Relaxed structures: ZrNi2Sb

In ZrNi2Sb, one Ni atom in 16 was replaced by Al or Pd. All runs used one cell of 32 atoms, in which the atoms and the lattice relaxed.

ZrNi2Sb (P63/mmc), relaxed in r2SCAN (our DFT code):
{"group": "P6_3/mmc", "cell": {"a": 4.196, "c": 8.292}, "sites": [["Ni", "4f", "1/3", "2/3", 0.096], ["Sb", "2a", 0, 0, 0], ["Zr", "2d", "1/3", "2/3", 0.75]]}

ZrNi2Sb (P63/mmc), relaxed in SOGGA (VASP):
{"group": "P6_3/mmc", "cell": {"a": 4.177, "c": 8.132}, "sites": [["Ni", "4f", "1/3", "2/3", 0.0944], ["Sb", "2a", 0, 0, 0], ["Zr", "2d", "1/3", "2/3", 0.75]]}

ZrNi2Sb (P63/mmc), relaxed in HSE06 (our DFT code):
{"group": "P6_3/mmc", "cell": {"a": 4.182, "c": 8.262}, "sites": [["Ni", "4f", "1/3", "2/3", 0.0954], ["Sb", "2a", 0, 0, 0], ["Zr", "2d", "1/3", "2/3", 0.75]]}

Al substituting for Ni in ZrNi2Sb (P63/mmc), 1 in 16, relaxed in r2SCAN (our DFT code):
{"group": "P3m1", "cell": {"a": 8.43, "c": 8.369}, "sites": [["Al", "1b", "1/3", "2/3", 0.4132], ["Ni", "1a", 0, 0, 0.6331], ["Ni", "1a", 0, 0, 0.9261], ["Ni", "1b", "1/3", "2/3", 0.1336], ["Ni", "3d", 0.0007, 0.5004, 0.8915], ["Ni", "3d", 0.0179, 0.5089, 0.5797], ["Ni", "3d", 0.3305, 0.1653, 0.0909], ["Ni", "3d", 0.3391, 0.1695, 0.3958], ["Sb", "1c", "2/3", "1/3", 0.5052], ["Sb", "1c", "2/3", "1/3", 0.9932], ["Sb", "3d", 0.1549, 0.3097, 0.5081], ["Sb", "3d", 0.1706, 0.3411, 0.0024], ["Zr", "1a", 0, 0, 0.2492], ["Zr", "1b", "1/3", "2/3", 0.7622], ["Zr", "3d", 0.3396, 0.1698, 0.7516], ["Zr", "3d", 0.5085, 0.017, 0.2415]]}

Al substituting for Ni in ZrNi2Sb (P63/mmc), 1 in 16, relaxed in PBEsol (our DFT code):
{"group": "P3m1", "cell": {"a": 8.409, "c": 8.235}, "sites": [["Al", "1b", "1/3", "2/3", 0.4079], ["Ni", "1a", 0, 0, 0.6269], ["Ni", "1a", 0, 0, 0.9224], ["Ni", "1b", "1/3", "2/3", 0.1236], ["Ni", "3d", 0.0014, 0.5007, 0.8945], ["Ni", "3d", 0.0158, 0.5079, 0.5819], ["Ni", "3d", 0.3304, 0.1652, 0.0914], ["Ni", "3d", 0.3386, 0.1693, 0.3981], ["Sb", "1c", "2/3", "1/3", 0.5062], ["Sb", "1c", "2/3", "1/3", 0.9936], ["Sb", "3d", 0.1562, 0.3124, 0.5081], ["Sb", "3d", 0.1695, 0.3389, 0.0021], ["Zr", "1a", 0, 0, 0.2501], ["Zr", "1b", "1/3", "2/3", 0.7611], ["Zr", "3d", 0.3392, 0.1696, 0.7512], ["Zr", "3d", 0.5087, 0.0174, 0.2421]]}

Al substituting for Ni in ZrNi2Sb (P63/mmc), 1 in 16, relaxed in SOGGA (VASP):
{"group": "P3m1", "cell": {"a": 8.397, "c": 8.176}, "sites": [["Al", "1c", "2/3", "1/3", 0.4031], ["Ni", "1a", 0, 0, 0.6197], ["Ni", "1a", 0, 0, 0.9184], ["Ni", "1c", "2/3", "1/3", 0.1151], ["Ni", "3d", 0.1651, 0.3302, 0.092], ["Ni", "3d", 0.1687, 0.3373, 0.4012], ["Ni", "3d", 0.5011, 0.0021, 0.8977], ["Ni", "3d", 0.5069, 0.0138, 0.5829], ["Sb", "1b", "1/3", "2/3", 0.5065], ["Sb", "1b", "1/3", "2/3", 0.9938], ["Sb", "3d", 0.3151, 0.1575, 0.508], ["Sb", "3d", 0.337, 0.1685, 0.0018], ["Zr", "1a", 0, 0, 0.2501], ["Zr", "1c", "2/3", "1/3", 0.7597], ["Zr", "3d", 0.0179, 0.509, 0.2428], ["Zr", "3d", 0.1693, 0.3386, 0.7514]]}

Al substituting for Ni in ZrNi2Sb (P63/mmc), 1 in 16, relaxed in HSE06 (our DFT code):
{"group": "P3m1", "cell": {"a": 8.411, "c": 8.319}, "sites": [["Al", "1a", 0, 0, 0.59], ["Ni", "1a", 0, 0, 0.8696], ["Ni", "1b", "1/3", "2/3", 0.0772], ["Ni", "1b", "1/3", "2/3", 0.3718], ["Ni", "3d", 0.0039, 0.502, 0.9091], ["Ni", "3d", 0.313, 0.1565, 0.4201], ["Ni", "3d", 0.3308, 0.1654, 0.1068], ["Ni", "3d", 0.5018, 0.0037, 0.6024], ["Sb", "1c", "2/3", "1/3", 0.0069], ["Sb", "1c", "2/3", "1/3", 0.4952], ["Sb", "3d", 0.1632, 0.3264, 0.9969], ["Sb", "3d", 0.1781, 0.3561, 0.4904], ["Zr", "1a", 0, 0, 0.2374], ["Zr", "1b", "1/3", "2/3", 0.7509], ["Zr", "3d", 0.3533, 0.1766, 0.7589], ["Zr", "3d", 0.5039, 0.0078, 0.249]]}

Pd substituting for Ni in ZrNi2Sb (P63/mmc), 1 in 16, relaxed in r2SCAN (our DFT code):
{"group": "P3m1", "cell": {"a": 8.424, "c": 8.332}, "sites": [["Ni", "1a", 0, 0, 0.9155], ["Ni", "1c", "2/3", "1/3", 0.0893], ["Ni", "1c", "2/3", "1/3", 0.3896], ["Ni", "3d", 0.001, 0.5005, 0.5986], ["Ni", "3d", 0.1658, 0.3316, 0.0972], ["Ni", "3d", 0.1669, 0.3339, 0.4057], ["Ni", "3d", 0.5009, 0.0017, 0.9048], ["Pd", "1a", 0, 0, 0.5997], ["Sb", "1b", "1/3", "2/3", 0.0029], ["Sb", "1b", "1/3", "2/3", 0.4993], ["Sb", "3d", 0.3332, 0.1666, 0.9993], ["Sb", "3d", 0.3435, 0.1717, 0.4937], ["Zr", "1a", 0, 0, 0.2502], ["Zr", "1c", "2/3", "1/3", 0.7485], ["Zr", "3d", 0.0027, 0.5014, 0.2488], ["Zr", "3d", 0.1715, 0.3431, 0.7535]]}

Pd substituting for Ni in ZrNi2Sb (P63/mmc), 1 in 16, relaxed in PBEsol (our DFT code):
{"group": "P3m1", "cell": {"a": 8.399, "c": 8.217}, "sites": [["Ni", "1a", 0, 0, 0.6073], ["Ni", "1a", 0, 0, 0.91], ["Ni", "1b", "1/3", "2/3", 0.084], ["Ni", "3d", 0.0017, 0.5009, 0.9034], ["Ni", "3d", 0.3317, 0.1658, 0.0948], ["Ni", "3d", 0.3339, 0.167, 0.4029], ["Ni", "3d", 0.5002, 0.0003, 0.5937], ["Pd", "1b", "1/3", "2/3", 0.4006], ["Sb", "1c", "2/3", "1/3", 0.5013], ["Sb", "1c", "2/3", "1/3", 0.9966], ["Sb", "3d", 0.1621, 0.3241, 0.5063], ["Sb", "3d", 0.1667, 0.3333, 0.0007], ["Zr", "1a", 0, 0, 0.2514], ["Zr", "1b", "1/3", "2/3", 0.7502], ["Zr", "3d", 0.336, 0.168, 0.7513], ["Zr", "3d", 0.5049, 0.0097, 0.2466]]}

Pd substituting for Ni in ZrNi2Sb (P63/mmc), 1 in 16, relaxed in SOGGA (VASP):
{"group": "P3m1", "cell": {"a": 8.385, "c": 8.167}, "sites": [["Ni", "1a", 0, 0, 0.6046], ["Ni", "1a", 0, 0, 0.9098], ["Ni", "1b", "1/3", "2/3", 0.0838], ["Ni", "3d", 0.0016, 0.5008, 0.9045], ["Ni", "3d", 0.3317, 0.1658, 0.0939], ["Ni", "3d", 0.3336, 0.1668, 0.4042], ["Ni", "3d", 0.5001, 0.0002, 0.593], ["Pd", "1b", "1/3", "2/3", 0.4013], ["Sb", "1c", "2/3", "1/3", 0.5012], ["Sb", "1c", "2/3", "1/3", 0.9969], ["Sb", "3d", 0.1624, 0.3247, 0.5059], ["Sb", "3d", 0.1666, 0.3332, 0.0008], ["Zr", "1a", 0, 0, 0.2511], ["Zr", "1b", "1/3", "2/3", 0.7505], ["Zr", "3d", 0.3359, 0.168, 0.7512], ["Zr", "3d", 0.5049, 0.0097, 0.2468]]}

Pd substituting for Ni in ZrNi2Sb (P63/mmc), 1 in 16, relaxed in HSE06 (our DFT code):
{"group": "P3m1", "cell": {"a": 8.397, "c": 8.298}, "sites": [["Ni", "1b", "1/3", "2/3", 0.6088], ["Ni", "1b", "1/3", "2/3", 0.9102], ["Ni", "1c", "2/3", "1/3", 0.0844], ["Ni", "3d", 0.1662, 0.3325, 0.4023], ["Ni", "3d", 0.1675, 0.335, 0.0949], ["Ni", "3d", 0.3332, 0.1666, 0.5932], ["Ni", "3d", 0.3352, 0.1676, 0.9032], ["Pd", "1c", "2/3", "1/3", 0.4017], ["Sb", "1a", 0, 0, 0.5006], ["Sb", "1a", 0, 0, 0.9971], ["Sb", "3d", 0, 0.5, 0.0007], ["Sb", "3d", 0.0104, 0.5052, 0.5066], ["Zr", "1b", "1/3", "2/3", 0.2508], ["Zr", "1c", "2/3", "1/3", 0.7504], ["Zr", "3d", 0.165, 0.3301, 0.7514], ["Zr", "3d", 0.3239, 0.1619, 0.2464]]}
